Relaxed structures: CaAgNiP2

In CaAgNiP2, every Ag atom was replaced by Li, Cu or Au. Each began in the structure of CaAgNiP2, and the atoms and the lattice relaxed within its symmetry.

CaCuNiP2 (I-4m2), held on the lattice of CaAgNiP2, relaxed in PBEsol (VASP):
{"group": "I-4m2", "cell": {"a": 4.034, "c": 9.802}, "sites": [["Ca", "2a", 0, 0, 0], ["Cu", "2d", 0, 0.5, 0.75], ["Ni", "2c", 0, 0.5, 0.25], ["P", "4e", 0, 0, 0.3769]]}
